Relaxed structures: MnCoNi6

A uniaxial stress strained MnCoNi6 along [001]. Positive strain is tensile. Indices refer to the conventional cell of the ordered crystal (Pmm2). The atoms and the rest of the lattice relaxed, so that the only stress is the imposed one.

MnCoNi6 (Pmm2), -0.75% uniaxial strain along [001], spin-polarized, relaxed in PBEsol (VASP):
{"group": "Pmm2", "cell": {"a": 4.015, "b": 4.95, "c": 4.256}, "sites": [["Co", "1b", 0, 0.5, 0.8355], ["Mn", "1c", 0.5, 0, 0.1694], ["Ni", "1a", 0, 0, 0.8243], ["Ni", "1d", 0.5, 0.5, 0.1655], ["Ni", "2g", 0, 0.2555, 0.3342], ["Ni", "2h", 0.5, 0.2534, 0.6685]]}

MnCoNi6 (Pmm2), +0.75% uniaxial strain along [001], spin-polarized, relaxed in PBEsol (VASP):
{"group": "Pmm2", "cell": {"a": 4.004, "b": 4.92, "c": 4.321}, "sites": [["Co", "1b", 0, 0.5, 0.8379], ["Mn", "1c", 0.5, 0, 0.1669], ["Ni", "1a", 0, 0, 0.8261], ["Ni", "1d", 0.5, 0.5, 0.1629], ["Ni", "2g", 0, 0.2554, 0.3367], ["Ni", "2h", 0.5, 0.2532, 0.6664]]}

MnCoNi6 (Pmm2), +1.5% uniaxial strain along [001], spin-polarized, relaxed in PBEsol (VASP):
{"group": "Pmm2", "cell": {"a": 3.998, "b": 4.907, "c": 4.353}, "sites": [["Co", "1b", 0, 0.5, 0.8389], ["Mn", "1c", 0.5, 0, 0.1658], ["Ni", "1a", 0, 0, 0.8269], ["Ni", "1d", 0.5, 0.5, 0.1617], ["Ni", "2g", 0, 0.2554, 0.3378], ["Ni", "2h", 0.5, 0.253, 0.6655]]}

MnCoNi6 (Pmm2), +1.5% uniaxial strain along [001], other dimensions held, spin-polarized, relaxed in PBEsol (VASP):
{"group": "Pmm2", "cell": {"a": 4.009, "b": 4.934, "c": 4.353}, "sites": [["Co", "1b", 0, 0.5, 0.8384], ["Mn", "1c", 0.5, 0, 0.1664], ["Ni", "1a", 0, 0, 0.8261], ["Ni", "1d", 0.5, 0.5, 0.1623], ["Ni", "2g", 0, 0.2557, 0.3373], ["Ni", "2h", 0.5, 0.2533, 0.6661]]}
